Relaxed structures: Ti2Rh4Ni2B

In Ti2Rh4Ni2B, every Rh atom was replaced by Cu, Ru, Pd or Ir. Each began in the structure of Ti2Rh4Ni2B, and the atoms and the lattice relaxed within its symmetry.

Ti2Rh4Ni2B (I4/mmm), relaxed in PBEsol (our DFT code):
{"group": "I4/mmm", "cell": {"a": 5.515, "c": 7.361}, "sites": [["B", "2a", 0, 0, 0], ["Ni", "4e", 0, 0, 0.2603], ["Rh", "8h", 0.2417, 0.2417, 0.5], ["Ti", "4d", 0, 0.5, 0.25]]}

Ti2Rh4Ni2B (I4/mmm), relaxed in BEEF-vdW (VASP):
{"group": "I4/mmm", "cell": {"a": 5.605, "c": 7.478}, "sites": [["B", "2a", 0, 0, 0], ["Ni", "4e", 0, 0, 0.2602], ["Rh", "8h", 0.2425, 0.2425, 0.5], ["Ti", "4d", 0, 0.5, 0.25]]}

Ti2Cu4Ni2B (I4/mmm), unstable to distortion according to a learned potential, relaxed in BEEF-vdW (VASP):
{"group": "I4/mmm", "cell": {"a": 5.298, "c": 7.973}, "sites": [["B", "2a", 0, 0, 0], ["Cu", "8h", 0.2311, 0.2311, 0.5], ["Ni", "4e", 0, 0, 0.2476], ["Ti", "4d", 0, 0.5, 0.25]]}

Ti2Cu4Ni2B (I4/mmm), unstable to distortion according to a learned potential, relaxed in HSE06 (our DFT code):
{"group": "I4/mmm", "cell": {"a": 5.194, "c": 8.049}, "sites": [["B", "2a", 0, 0, 0], ["Cu", "8h", 0.2305, 0.2305, 0.5], ["Ni", "4e", 0, 0, 0.241], ["Ti", "4d", 0, 0.5, 0.25]]}

Ti2Ru4Ni2B (I4/mmm), relaxed in BEEF-vdW (VASP):
{"group": "I4/mmm", "cell": {"a": 5.615, "c": 7.382}, "sites": [["B", "2a", 0, 0, 0], ["Ni", "4e", 0, 0, 0.2631], ["Ru", "8h", 0.2416, 0.2416, 0.5], ["Ti", "4d", 0, 0.5, 0.25]]}

Ti2Ru4Ni2B (I4/mmm), relaxed in r2SCAN (our DFT code):
{"group": "I4/mmm", "cell": {"a": 5.569, "c": 7.286}, "sites": [["B", "2a", 0, 0, 0], ["Ni", "4e", 0, 0, 0.2629], ["Ru", "8h", 0.2415, 0.2415, 0.5], ["Ti", "4d", 0, 0.5, 0.25]]}

Ti2Ru4Ni2B (I4/mmm), relaxed in HSE06 (our DFT code):
{"group": "I4/mmm", "cell": {"a": 5.541, "c": 7.259}, "sites": [["B", "2a", 0, 0, 0], ["Ni", "4e", 0, 0, 0.2616], ["Ru", "8h", 0.242, 0.242, 0.5], ["Ti", "4d", 0, 0.5, 0.25]]}

Ti2Pd4Ni2B (I4/mmm), spin-polarized, unstable to distortion according to a learned potential, relaxed in BEEF-vdW (VASP):
{"group": "I4/mmm", "cell": {"a": 5.712, "c": 7.668}, "sites": [["B", "2a", 0, 0, 0], ["Ni", "4e", 0, 0, 0.2564], ["Pd", "8h", 0.2404, 0.2404, 0.5], ["Ti", "4d", 0, 0.5, 0.25]]}

Ti2Pd4Ni2B (I4/mmm), spin-polarized, unstable to distortion according to a learned potential, relaxed in r2SCAN (our DFT code):
{"group": "I4/mmm", "cell": {"a": 5.645, "c": 7.556}, "sites": [["B", "2a", 0, 0, 0], ["Ni", "4e", 0, 0, 0.2562], ["Pd", "8h", 0.24, 0.24, 0.5], ["Ti", "4d", 0, 0.5, 0.25]]}

Ti2Pd4Ni2B (I4/mmm), spin-polarized, unstable to distortion according to a learned potential, relaxed in HSE06 (our DFT code) (doubtful):
{"group": "I4/mmm", "cell": {"a": 5.64, "c": 7.614}, "sites": [["B", "2a", 0, 0, 0], ["Ni", "4e", 0, 0, 0.2536], ["Pd", "8h", 0.2418, 0.2418, 0.5], ["Ti", "4d", 0, 0.5, 0.25]]}

Ti2Ir4Ni2B (I4/mmm), relaxed in BEEF-vdW (VASP):
{"group": "I4/mmm", "cell": {"a": 5.634, "c": 7.521}, "sites": [["B", "2a", 0, 0, 0], ["Ir", "8h", 0.2417, 0.2417, 0.5], ["Ni", "4e", 0, 0, 0.2613], ["Ti", "4d", 0, 0.5, 0.25]]}

Ti2Ir4Ni2B (I4/mmm), relaxed in r2SCAN (our DFT code):
{"group": "I4/mmm", "cell": {"a": 5.584, "c": 7.435}, "sites": [["B", "2a", 0, 0, 0], ["Ir", "8h", 0.2416, 0.2416, 0.5], ["Ni", "4e", 0, 0, 0.2611], ["Ti", "4d", 0, 0.5, 0.25]]}

Ti2Ir4Ni2B (I4/mmm), relaxed in HSE06 (our DFT code):
{"group": "I4/mmm", "cell": {"a": 5.568, "c": 7.396}, "sites": [["B", "2a", 0, 0, 0], ["Ir", "8h", 0.2422, 0.2422, 0.5], ["Ni", "4e", 0, 0, 0.2603], ["Ti", "4d", 0, 0.5, 0.25]]}

Ti2Cu4Ni2B (I4/mmm), held on the lattice of Ti2Rh4Ni2B, spin-polarized, relaxed in PBEsol (our DFT code):
{"group": "I4/mmm", "cell": {"a": 5.515, "c": 7.361}, "sites": [["B", "2a", 0, 0, 0], ["Cu", "8h", 0.2365, 0.2365, 0.5], ["Ni", "4e", 0, 0, 0.2619], ["Ti", "4d", 0, 0.5, 0.25]]}

Ti2Cu4Ni2B (I4/mmm), held on the lattice of Ti2Rh4Ni2B, spin-polarized, relaxed in BEEF-vdW (VASP) (doubtful):
{"group": "I4/mmm", "cell": {"a": 5.605, "c": 7.477}, "sites": [["B", "2a", 0, 0, 0], ["Cu", "8h", 0.2377, 0.2377, 0.5], ["Ni", "4e", 0, 0, 0.2604], ["Ti", "4d", 0, 0.5, 0.25]]}

Ti2Cu4Ni2B (I4/mmm), held on the lattice of Ti2Rh4Ni2B, spin-polarized, relaxed in r2SCAN (our DFT code) (doubtful):
{"group": "I4/mmm", "cell": {"a": 5.547, "c": 7.374}, "sites": [["B", "2a", 0, 0, 0], ["Cu", "8h", 0.2368, 0.2368, 0.5], ["Ni", "4e", 0, 0, 0.2606], ["Ti", "4d", 0, 0.5, 0.25]]}

Ti2Cu4Ni2B (I4/mmm), held on the lattice of Ti2Rh4Ni2B, spin-polarized, relaxed in HSE06 (our DFT code) (doubtful):
{"group": "I4/mmm", "cell": {"a": 5.522, "c": 7.355}, "sites": [["B", "2a", 0, 0, 0], ["Cu", "8h", 0.2368, 0.2368, 0.5], ["Ni", "4e", 0, 0, 0.2576], ["Ti", "4d", 0, 0.5, 0.25]]}
